Relaxed structures: ZrTi2N3

The amount of Mn in ZrTi2N3 was varied, by putting it in place of one Ti atom (site 1 of 2) in cells of 36 and 12 atoms. In each cell the atoms and the lattice relaxed.

ZrTi2N3 (P-3m1), relaxed in PBEsol:
{"group": "P-3m1", "cell": {"a": 3.06, "c": 14.987}, "sites": [["N", "1a", 0, 0, 0], ["N", "1b", 0, 0, 0.5], ["N", "2d", "1/3", "2/3", 0.3164], ["N", "2d", "1/3", "2/3", 0.8415], ["Ti", "2c", 0, 0, 0.2384], ["Ti", "2d", "1/3", "2/3", 0.0794], ["Zr", "2d", "1/3", "2/3", 0.5913]]}

Mn substituting for Ti (site 1 of 2) in ZrTi2N3 (P-3m1), 8.33% Mn, spin-polarized, relaxed in PBEsol:
{"group": "P31m", "cell": {"a": 5.304, "c": 14.987}, "sites": [["Mn", "1a", 0, 0, 0.2391], ["N", "1a", 0, 0, 0.5009], ["N", "1a", 0, 0, 0.9994], ["N", "2b", "1/3", "2/3", 0.0003], ["N", "2b", "1/3", "2/3", 0.4992], ["N", "3c", 0, 0.3338, 0.8414], ["N", "3c", 0, 0.3371, 0.3176], ["N", "3c", 0, 0.665, 0.1581], ["N", "3c", 0, 0.6666, 0.6834], ["Ti", "1a", 0, 0, 0.7609], ["Ti", "2b", "1/3", "2/3", 0.2382], ["Ti", "2b", "1/3", "2/3", 0.7616], ["Ti", "3c", 0, 0.3261, 0.0797], ["Ti", "3c", 0, 0.6678, 0.9208], ["Zr", "3c", 0, 0.3334, 0.5909], ["Zr", "3c", 0, 0.6703, 0.4085]]}

Mn substituting for Ti (site 1 of 2) in ZrTi2N3 (P-3m1), 25% Mn, spin-polarized, relaxed in PBEsol:
12
Lattice="1.5279 -2.6464 0 1.5279 2.6464 0 0 0 14.6349" pbc="T T T"
N 0 0 0.109
Ti 1.528 0.882 1.286
N 1.528 -0.882 2.441
Mn 0 0 3.501
N 1.528 0.882 4.5
Zr 1.528 -0.882 5.859
N 0 0 7.195
Zr 1.528 0.882 8.588
N 1.528 -0.882 9.986
Ti 0 0 11.157
N 1.528 0.882 12.346
Ti 1.528 -0.882 13.524
